Computed properties of AgInI2 (I4/mcm)

This crystal was derived from AgTlI2 (I4/mcm) by replacing Tl by In.

Method
The geometry is from PBEsol (VASP, 450 eV cutoff) under symmetry constraints. Single-point runs followed with the hybrid HSEsol (VASP) and r2SCAN (GPAW). Values from the machine-learned potential PET-OMAD-S follow a separate relaxation.

Computing times, on virtual CPUs of a shared Intel Xeon server
Method | k-points | One run
PBEsol (VASP) | 4×4×4 | not given
r2SCAN (GPAW) | 4×4×4 | 2.6 min on 4 CPUs
HSEsol (VASP) | 3×3×3 | not given
PET-OMAD-S | n/a | under 1 s on 1 CPU
One run is the wall time to compute the 8-atom cell from scratch, at fixed geometry with those k-points, plus any analysis of its bands, orbitals and charges, which differs between methods.

Spin-orbit coupling is left out of the properties listed below, though the crystal holds I. The formation energy's elemental references include the I2 molecule.

Structure
The crystal is tetragonal (I4/mcm). Its primitive cell in extended XYZ format, in Å:
8
Lattice="4.1012 -4.1012 3.7198 -4.1012 4.1012 3.7198 -4.1012 -4.1012 -3.7198" pbc="T T T"
Ag 0 -4.101 1.86
Ag -4.101 0 1.86
I -2.602 1.5 3.72
I -1.5 -2.602 3.72
I -1.5 -5.601 0
I -2.602 -1.5 0
In 0 0 1.86
In 0 0 5.58

Ag has 4 I at 2.82 Å.

Properties
Property | Method and value
Band gap (eV) | PBEsol gives 0.40, HSEsol gives 0.86, r2SCAN gives 0.71
Formation energy (eV/atom) | PBEsol gives −0.456, PET-OMAD-S gives −0.415
Volume per atom (Å³) | PBEsol gives 31.28, PET-OMAD-S gives 31.27
Bulk modulus (GPa) | PBEsol gives 24, PET-OMAD-S gives 22
Harmonic-mean electron mass (m_e) | PBEsol gives 0.366
Harmonic-mean hole mass (m_e) | PBEsol gives 0.34
Shear modulus (GPa) | PBEsol gives 9, PET-OMAD-S gives 8

In PBEsol the gap is direct; the valence edge is mainly I p and In s; the conduction edge is mainly In p.

Stability
At 0 K, PBEsol finds a vibration that is very soft or unstable.